SrRhO (P42/mmc)

This crystal was modelled from CaRhN (P42/mmc) by replacing N by O, then replacing Ca by Sr.

Method
VASP relaxed the cell in r2SCAN, with PBE PAW potentials (O, Sr_sv, Rh_pv), a 520 eV cutoff, Gaussian smearing of 0.1 eV. A copy was also relaxed with PBEsol (VASP) and the machine-learned potential SevenNet-l3i5.

Computing times, on virtual CPUs of a shared Intel Xeon server
Method | k-points | One run
r2SCAN (VASP) | 10×10×6 | not given
r2SCAN (GPAW) | 10×10×6 | 4.8 min on 8 CPUs
PBEsol (VASP) | 10×10×6 | not given
LAK (VASP) | 10×10×6 | not given
TM (VASP) | 10×10×6 | not given
SevenNet-l3i5 | n/a | under 1 s on 1 CPU
PBEsol+DMFT (w2dynamics) | 10×10×6 | not given
One run is the wall time to compute the 6-atom cell from scratch, at fixed geometry with those k-points, plus any analysis of its bands, orbitals and charges, which differs between methods. DMFT's k-points and times are for primitive cells, which can have fewer atoms, and one run covers its bands and all the iterations of its loop.

The density of states is a broadened average over interpolated bands, and can be 20% or more from the value at the Fermi level itself.

Structure
The crystal is tetragonal (P42/mmc). Its primitive cell in POSCAR format:
SrRhO
1.0
3.8588 0 0
0 3.8588 0
0 0 7.3054
O Sr Rh
2 2 2
Direct
0 0.5 0
0.5 0 0.5
0 0 0.25
0 0 0.75
0.5 0.5 0
0.5 0.5 0.5

Properties
Property | r2SCAN | PBEsol | SevenNet-l3i5
Formation energy (eV/atom) | −1.391 | −1.278 | −1.128
Volume per atom (Å³) | 18.13 | 17.66 | 18.70
Bulk modulus (GPa) | n/a | n/a | 76
Density of states within 0.4 eV of E_F (states/eV per atom) | 0.67 | 0.65 | n/a

It has no band gap in r2SCAN, and the states at the Fermi level are mainly Rh d. Dynamical mean-field theory (PBEsol+DMFT in w2dynamics; U = 4.5 eV and J = 0.67 eV on Rh d; a static U of 8 eV on O p) describes the paramagnet at 600 K. Such results depend on U and J, and some true Mott insulators stay metals. The paramagnet is a Fermi liquid. It has a mass enhancement of 1.5 and no large unscreened d moment.

Stability
At 0 K, SevenNet-l3i5 finds it unstable, with imaginary vibration at the zone centre (down to 112i cm⁻¹).